Relaxed structures from a DFT study of Rh on C's site in C (Fd-3m)

They can include metastable forms, forms that only their symmetry keeps from distorting, and reference structures, such as a clean host or a free molecule. Many lattices were held, and may come from another functional.

A supercell with the defect (63 C and 1 Rh atoms, charge +1), relaxed in r2SCAN:
64
Lattice="0 0 7.1222 0 -7.1222 0 7.1222 0 0" pbc="T T T"
Rh 0.445 -6.677 0.445
C 4.006 -6.677 0.445
C 2.261 -4.861 0.433
C 0.445 -3.116 0.445
C 4.006 -3.116 0.445
C 5.752 -1.371 0.433
C 5.752 -4.861 0.457
C 2.261 -1.371 0.457
C 3.124 -5.789 1.333
C 1.334 -3.999 1.333
C 4.874 -3.984 1.338
C 3.139 -2.249 1.338
C 6.679 -2.233 1.333
C 4.889 -0.443 1.333
C 6.519 -5.629 1.493
C 1.493 -0.603 1.493
C 4 -4.893 2.229
C 2.229 -3.123 2.229
C 5.783 -3.11 2.229
C 4.013 -1.339 2.229
C 2.261 -6.689 2.261
C 5.752 -6.666 2.261
C 0.434 -4.861 2.261
C 0.457 -1.371 2.261
C 1.334 -5.789 3.123
C 4.874 -5.785 3.139
C 3.115 -4.008 3.115
C 6.675 -3.984 3.139
C 1.338 -2.249 3.139
C 4.898 -2.224 3.115
C 3.139 -0.448 3.139
C 6.679 -0.443 3.123
C 0.445 -6.677 4.006
C 4.006 -6.677 4.006
C 2.229 -4.893 4
C 5.783 -4.893 4.013
C 0.445 -3.116 4.006
C 4.006 -3.116 4.006
C 2.229 -1.339 4.013
C 5.783 -1.339 4
C 3.139 -5.785 4.874
C 6.679 -5.789 4.889
C 1.338 -3.984 4.874
C 4.898 -4.008 4.898
C 3.115 -2.224 4.898
C 6.675 -2.249 4.874
C 1.334 -0.443 4.889
C 4.874 -0.448 4.874
C 2.261 -6.666 5.752
C 5.752 -6.689 5.752
C 0.457 -4.861 5.752
C 4.013 -4.893 5.783
C 2.229 -3.11 5.783
C 5.783 -3.123 5.783
C 0.434 -1.371 5.752
C 4 -1.339 5.783
C 1.493 -5.629 6.519
C 6.519 -0.603 6.519
C 4.889 -5.789 6.679
C 3.139 -3.984 6.675
C 6.679 -3.999 6.679
C 1.334 -2.233 6.679
C 4.874 -2.249 6.675
C 3.124 -0.443 6.679

A supercell with the defect (215 C and 1 Rh atoms, charge +1), relaxed in r2SCAN:
216
Lattice="0 0 10.6834 0 -10.6834 0 10.6834 0 0" pbc="T T T"
Rh 0.448 -10.241 0.443
C 4.015 -10.238 0.445
C 7.559 -10.238 0.445
C 5.787 -8.455 0.445
C 2.266 -8.417 0.433
C 0.445 -6.669 0.445
C 4.022 -6.662 0.444
C 7.552 -6.662 0.447
C 2.229 -4.897 0.445
C 5.787 -4.897 0.446
C 9.345 -4.897 0.445
C 0.445 -3.125 0.445
C 4.022 -3.132 0.447
C 7.552 -3.131 0.444
C 9.307 -1.376 0.433
C 5.787 -1.338 0.445
C 9.307 -8.417 0.459
C 2.267 -1.377 0.459
C 3.13 -9.349 1.334
C 6.672 -9.345 1.338
C 1.333 -7.553 1.334
C 4.9 -7.563 1.336
C 8.424 -7.534 1.342
C 3.12 -5.783 1.336
C 6.67 -5.78 1.336
C 10.235 -5.781 1.338
C 1.338 -4.011 1.338
C 4.903 -4.013 1.336
C 8.453 -4.009 1.336
C 3.15 -2.259 1.342
C 6.674 -2.23 1.336
C 10.24 -2.24 1.334
C 4.902 -0.448 1.338
C 8.443 -0.443 1.334
C 10.079 -9.188 1.495
C 1.497 -0.607 1.499
C 5.787 -10.238 2.229
C 4.01 -8.456 2.227
C 7.552 -8.45 2.234
C 2.227 -6.673 2.227
C 5.785 -6.674 2.228
C 9.34 -6.662 2.234
C 0.445 -4.897 2.229
C 4.01 -4.899 2.228
C 7.564 -4.895 2.228
C 2.234 -3.132 2.234
C 5.789 -3.12 2.228
C 9.346 -3.12 2.227
C 4.022 -1.344 2.234
C 7.563 -1.337 2.227
C 2.266 -10.25 2.267
C 9.307 -10.225 2.267
C 0.432 -8.417 2.267
C 0.457 -1.376 2.267
C 1.333 -9.349 3.131
C 4.9 -9.347 3.12
C 8.424 -9.341 3.149
C 3.116 -7.567 3.116
C 6.67 -7.562 3.121
C 10.231 -7.534 3.149
C 1.336 -5.783 3.12
C 4.896 -5.787 3.118
C 8.452 -5.78 3.121
C 3.121 -4.013 3.121
C 6.677 -4.006 3.118
C 10.238 -4.009 3.12
C 4.904 -2.231 3.121
C 8.458 -2.225 3.116
C 6.674 -0.445 3.12
C 10.239 -0.443 3.131
C 1.343 -2.259 3.15
C 3.15 -0.452 3.15
C 0.445 -10.238 4.015
C 4.022 -10.239 4.022
C 7.552 -10.237 4.021
C 2.227 -8.456 4.01
C 5.785 -8.455 4.01
C 9.34 -8.45 4.022
C 0.444 -6.662 4.021
C 4.007 -6.677 4.006
C 7.564 -6.674 4.009
C 2.228 -4.899 4.01
C 5.787 -4.897 4.008
C 9.345 -4.895 4.01
C 0.446 -3.131 4.022
C 4.01 -3.119 4.009
C 7.567 -3.116 4.006
C 2.234 -1.344 4.022
C 5.789 -1.338 4.01
C 9.346 -1.337 4.01
C 3.12 -9.347 4.9
C 6.67 -9.347 4.903
C 10.235 -9.345 4.902
C 1.336 -7.563 4.9
C 4.896 -7.566 4.896
C 8.452 -7.562 4.904
C 3.118 -5.787 4.896
C 6.676 -5.785 4.898
C 10.237 -5.78 4.903
C 1.337 -4.013 4.904
C 4.898 -4.008 4.898
C 8.456 -4.006 4.896
C 3.121 -2.231 4.904
C 6.677 -2.227 4.896
C 10.238 -2.23 4.9
C 1.338 -0.448 4.902
C 4.903 -0.446 4.904
C 8.453 -0.445 4.9
C 2.229 -10.238 5.787
C 5.787 -10.238 5.787
C 9.345 -10.238 5.787
C 0.445 -8.455 5.787
C 4.01 -8.455 5.785
C 7.564 -8.455 5.789
C 2.228 -6.674 5.784
C 5.787 -6.676 5.787
C 9.345 -6.674 5.789
C 0.445 -4.897 5.787
C 4.008 -4.897 5.787
C 7.566 -4.897 5.787
C 2.228 -3.12 5.789
C 5.787 -3.117 5.787
C 9.345 -3.12 5.785
C 0.445 -1.338 5.787
C 4.01 -1.338 5.789
C 7.564 -1.338 5.784
C 1.338 -9.345 6.672
C 4.903 -9.347 6.67
C 8.453 -9.347 6.674
C 3.121 -7.562 6.67
C 6.677 -7.566 6.677
C 10.238 -7.563 6.674
C 1.337 -5.78 6.67
C 4.898 -5.785 6.676
C 8.456 -5.787 6.677
C 3.118 -4.006 6.677
C 6.676 -4.008 6.676
C 10.237 -4.013 6.67
C 1.336 -2.23 6.674
C 4.896 -2.227 6.677
C 8.452 -2.231 6.67
C 3.12 -0.445 6.674
C 6.67 -0.446 6.67
C 10.235 -0.448 6.672
C 0.445 -10.238 7.559
C 4.022 -10.237 7.552
C 7.552 -10.239 7.552
C 5.789 -8.455 7.564
C 9.346 -8.456 7.563
C 2.234 -8.45 7.552
C 0.446 -6.662 7.552
C 4.01 -6.674 7.564
C 7.567 -6.677 7.567
C 2.228 -4.894 7.564
C 5.787 -4.897 7.566
C 9.345 -4.899 7.564
C 0.444 -3.132 7.552
C 4.007 -3.116 7.567
C 7.564 -3.119 7.564
C 2.227 -1.337 7.563
C 5.785 -1.338 7.564
C 9.34 -1.344 7.552
C 3.15 -9.341 8.424
C 10.24 -9.349 8.443
C 1.343 -7.533 8.424
C 10.232 -2.259 8.424
C 8.424 -0.452 8.424
C 1.334 -0.443 8.443
C 6.674 -9.347 8.454
C 4.904 -7.562 8.452
C 8.458 -7.567 8.458
C 3.121 -5.779 8.452
C 6.677 -5.787 8.456
C 10.238 -5.783 8.454
C 1.336 -4.009 8.453
C 4.896 -4.006 8.456
C 8.452 -4.013 8.452
C 3.116 -2.225 8.458
C 6.67 -2.231 8.452
C 4.9 -0.445 8.453
C 9.307 -10.25 9.307
C 2.267 -10.225 9.307
C 5.787 -10.238 9.345
C 7.563 -8.456 9.346
C 0.457 -8.417 9.307
C 4.022 -8.45 9.34
C 2.234 -6.661 9.34
C 5.789 -6.674 9.345
C 9.346 -6.673 9.346
C 0.445 -4.897 9.345
C 4.01 -4.894 9.345
C 7.564 -4.899 9.345
C 2.227 -3.12 9.346
C 5.785 -3.12 9.345
C 9.34 -3.132 9.34
C 0.432 -1.377 9.307
C 4.01 -1.337 9.346
C 7.552 -1.344 9.34
C 1.497 -9.185 10.076
C 10.075 -0.607 10.076
C 4.902 -9.345 10.236
C 8.443 -9.349 10.24
C 6.674 -7.563 10.238
C 10.239 -7.553 10.24
C 3.15 -7.533 10.231
C 1.338 -5.781 10.236
C 4.903 -5.78 10.237
C 8.453 -5.783 10.238
C 3.12 -4.009 10.238
C 6.67 -4.013 10.237
C 10.235 -4.011 10.236
C 8.424 -2.259 10.231
C 1.334 -2.24 10.24
C 4.9 -2.23 10.238
C 3.13 -0.443 10.24
C 6.672 -0.448 10.236

A supercell with the defect (63 C and 1 Rh atoms, charge +1), relaxed in HSE06 with r2SCAN's correction to the forces for the k-mesh:
64
Lattice="0 0 7.0868 0 -7.0868 0 7.0868 0 0" pbc="T T T"
Rh 0.444 -6.645 0.442
C 3.987 -6.645 0.442
C 2.251 -4.838 0.432
C 0.444 -3.101 0.442
C 3.987 -3.101 0.442
C 5.724 -1.365 0.432
C 5.724 -4.838 0.452
C 2.251 -1.365 0.452
C 3.107 -5.759 1.328
C 1.326 -3.978 1.328
C 4.849 -3.963 1.332
C 3.122 -2.236 1.332
C 6.645 -2.221 1.328
C 4.864 -0.44 1.328
C 6.487 -5.601 1.486
C 1.485 -0.599 1.487
C 2.251 -6.654 2.249
C 5.724 -6.634 2.249
C 3.981 -4.87 2.217
C 0.434 -4.838 2.249
C 2.219 -3.107 2.217
C 5.756 -3.095 2.217
C 0.453 -1.365 2.249
C 3.993 -1.333 2.217
C 1.326 -5.759 3.108
C 4.849 -5.755 3.124
C 3.099 -3.987 3.1
C 6.641 -3.963 3.124
C 1.331 -2.236 3.124
C 4.872 -2.213 3.1
C 3.122 -0.445 3.124
C 6.645 -0.44 3.108
C 0.444 -6.645 3.985
C 3.987 -6.644 3.986
C 2.219 -4.87 3.98
C 5.756 -4.87 3.991
C 0.443 -3.101 3.986
C 3.987 -3.101 3.985
C 2.219 -1.333 3.991
C 5.755 -1.333 3.98
C 3.122 -5.755 4.85
C 6.645 -5.759 4.866
C 1.331 -3.963 4.851
C 4.872 -3.987 4.874
C 3.099 -2.213 4.874
C 6.641 -2.236 4.85
C 1.326 -0.44 4.866
C 4.849 -0.445 4.851
C 5.724 -6.654 5.722
C 2.251 -6.634 5.722
C 0.453 -4.838 5.722
C 0.433 -1.365 5.722
C 3.993 -4.87 5.754
C 2.219 -3.095 5.754
C 5.755 -3.107 5.754
C 3.981 -1.333 5.754
C 1.485 -5.6 6.487
C 6.486 -0.599 6.487
C 4.864 -5.759 6.646
C 3.122 -3.963 6.642
C 6.645 -3.978 6.646
C 1.326 -2.221 6.646
C 4.849 -2.236 6.642
C 3.107 -0.44 6.646

A supercell with the defect (63 C and 1 Rh atoms, charge +1), relaxed in PBEsol with r2SCAN's correction to the forces for the k-mesh:
64
Lattice="0 0 7.1099 0 -7.1099 0 7.1099 0 0" pbc="T T T"
Rh 0.445 -6.666 0.444
C 4 -6.666 0.443
C 2.258 -4.854 0.434
C 0.445 -3.111 0.443
C 4 -3.111 0.444
C 5.743 -1.369 0.434
C 5.743 -4.854 0.453
C 2.258 -1.369 0.453
C 3.117 -5.778 1.332
C 1.331 -3.991 1.332
C 4.865 -3.976 1.337
C 3.132 -2.244 1.337
C 6.666 -2.228 1.332
C 4.88 -0.442 1.332
C 6.505 -5.616 1.494
C 1.492 -0.603 1.493
C 3.994 -4.886 2.224
C 2.226 -3.117 2.224
C 5.774 -3.106 2.224
C 4.006 -1.337 2.224
C 2.258 -6.675 2.256
C 5.743 -6.657 2.256
C 0.436 -4.854 2.256
C 0.454 -1.369 2.256
C 1.331 -5.778 3.119
C 4.865 -5.773 3.134
C 3.109 -4 3.11
C 6.662 -3.976 3.134
C 1.335 -2.244 3.134
C 4.888 -2.22 3.11
C 3.133 -0.447 3.134
C 6.666 -0.442 3.119
C 0.445 -6.666 3.998
C 4 -6.666 3.999
C 2.226 -4.886 3.993
C 5.774 -4.886 4.004
C 0.445 -3.111 3.999
C 4 -3.111 3.998
C 2.226 -1.337 4.004
C 5.774 -1.337 3.993
C 3.132 -5.773 4.866
C 6.666 -5.778 4.882
C 1.335 -3.976 4.866
C 4.888 -4 4.89
C 3.109 -2.22 4.89
C 6.662 -2.244 4.866
C 1.331 -0.442 4.882
C 4.865 -0.447 4.866
C 2.258 -6.657 5.741
C 5.743 -6.676 5.741
C 0.454 -4.854 5.741
C 0.436 -1.369 5.741
C 4.006 -4.886 5.773
C 2.226 -3.105 5.773
C 5.774 -3.117 5.773
C 3.994 -1.337 5.773
C 1.492 -5.617 6.507
C 6.506 -0.603 6.507
C 4.88 -5.778 6.668
C 3.133 -3.976 6.663
C 6.666 -3.991 6.668
C 1.331 -2.228 6.668
C 4.865 -2.244 6.663
C 3.117 -0.442 6.668
